Relaxed structures: ThOs2Ge2

In ThOs2Ge2, every Os atom was replaced by Ru or Pd. Each began in the structure of ThOs2Ge2, and the atoms and the lattice relaxed within its symmetry.

ThOs2Ge2 (I4/mmm), relaxed in r2SCAN (our DFT code):
{"group": "I4/mmm", "cell": {"a": 4.305, "c": 9.924}, "sites": [["Ge", "4e", 0, 0, 0.3699], ["Os", "4d", 0, 0.5, 0.25], ["Th", "2a", 0, 0, 0]]}

ThOs2Ge2 (I4/mmm), relaxed in PBEsol (our DFT code):
{"group": "I4/mmm", "cell": {"a": 4.259, "c": 9.938}, "sites": [["Ge", "4e", 0, 0, 0.3722], ["Os", "4d", 0, 0.5, 0.25], ["Th", "2a", 0, 0, 0]]}

ThOs2Ge2 (I4/mmm), relaxed in LDA (VASP):
{"group": "I4/mmm", "cell": {"a": 4.247, "c": 9.888}, "sites": [["Ge", "4e", 0, 0, 0.3723], ["Os", "4d", 0, 0.5, 0.25], ["Th", "2a", 0, 0, 0]]}

ThOs2Ge2 (I4/mmm), relaxed in r2SCAN+rVV10 (VASP):
{"group": "I4/mmm", "cell": {"a": 4.298, "c": 9.893}, "sites": [["Ge", "4e", 0, 0, 0.3704], ["Os", "4d", 0, 0.5, 0.25], ["Th", "2a", 0, 0, 0]]}

ThRu2Ge2 (I4/mmm), relaxed in LDA (VASP):
{"group": "I4/mmm", "cell": {"a": 4.227, "c": 9.83}, "sites": [["Ge", "4e", 0, 0, 0.3699], ["Ru", "4d", 0, 0.5, 0.25], ["Th", "2a", 0, 0, 0]]}

ThRu2Ge2 (I4/mmm), relaxed in r2SCAN+rVV10 (VASP):
{"group": "I4/mmm", "cell": {"a": 4.278, "c": 9.89}, "sites": [["Ge", "4e", 0, 0, 0.369], ["Ru", "4d", 0, 0.5, 0.25], ["Th", "2a", 0, 0, 0]]}

ThPd2Ge2 (I4/mmm), relaxed in LDA (VASP):
{"group": "I4/mmm", "cell": {"a": 4.25, "c": 10.04}, "sites": [["Ge", "4e", 0, 0, 0.379], ["Pd", "4d", 0, 0.5, 0.25], ["Th", "2a", 0, 0, 0]]}
